Crystal record: KCuF6 (R-3)

This crystal was modelled from CsAuF6 (R-3) by replacing Au by Cu, then replacing Cs by K.

Method
Structure relaxed by HSE06 in our DFT code. Also run on that structure: PBEsol+U (Quantum ESPRESSO; U = 5.5 eV on Cu 3d with atomic projectors). Relaxed separately: r2SCAN (our DFT code).

Computing times, on virtual CPUs of a shared AMD EPYC server
Method | k-points | One run
HSE06 (our DFT code) | 5×5×5 | 35 s on 2 CPUs
r2SCAN (our DFT code) | 5×5×5 | 22 s on 1 CPU
PBEsol+U (Quantum ESPRESSO) | 5×5×5 | not given
r2SCAN+D3(BJ) (GPAW) | 5×5×5 | not given
MS1 (VASP) | 5×5×5 | not given
B1WC (VASP) | 3×3×3 | not given
PBEsol+DMFT (w2dynamics) | 8×8×8 | not given
One run is the wall time to compute the 8-atom cell from scratch, at fixed geometry with those k-points, plus any analysis of its bands, orbitals and charges, which differs between methods. Semilocal runs correct the energies, forces and stresses of B1WC (VASP) for a coarse k-mesh, and a single run's time leaves them out. DMFT's k-points and times are for primitive cells, which can have fewer atoms, and one run covers its bands and all the iterations of its loop.

Structure
data_KCuF6
_symmetry_space_group_name_H-M 'R-3'
_symmetry_Int_Tables_number 148
_cell_length_a 7.579
_cell_length_b 7.579
_cell_length_c 7.146
_cell_angle_alpha 90
_cell_angle_beta 90
_cell_angle_gamma 120
loop_
_atom_site_label
_atom_site_fract_x
_atom_site_fract_y
_atom_site_fract_z
F1 0.2127 0.1382 0.356
K1 0 0 0
Cu1 0 0 0.5

Cu has 6 F at 1.75 Å.

Properties
Band gap (eV): HSE06 gives 2.76, r2SCAN gives 1.23, PBEsol+U gives 0.78
Formation energy (eV/atom): HSE06 gives −1.329, r2SCAN gives −1.625
Volume per atom (Å³): HSE06 gives 14.81, r2SCAN gives 13.41
Bulk modulus (GPa): HSE06 gives 13, r2SCAN gives 22
Shear modulus (GPa): HSE06 gives 5, r2SCAN gives 10
Debye temperature from elasticity (K): HSE06 gives 181, r2SCAN gives 236

In VASP, PBEsol gives a band gap of 0.67 eV (while in our DFT code it gives 0.79 eV) and a volume per atom of 13.54 Å³ (while in our DFT code it gives 13.87 Å³). Local-orbital LDA in the program SIESTA disagrees on the volume per atom, giving 11.44 Å³. Dynamical mean-field theory (PBEsol+DMFT in w2dynamics; U = 9.4 eV and J = 0.98 eV on Cu d; a static U of 12 eV on F p) describes the paramagnet at 600 K. Such results depend on U and J, and a gap is typically 0.6 eV off. The paramagnet is an insulator, whose states are 3% Cu d just below the gap and 33% just above. It has a gap of about 2.6 eV and no large unscreened d moment.

Stability
At 0 K, PBEsol in our DFT code finds no imaginary vibration at the zone centre, though local-orbital LDA in the program SIESTA finds almost no stiffness against one strain.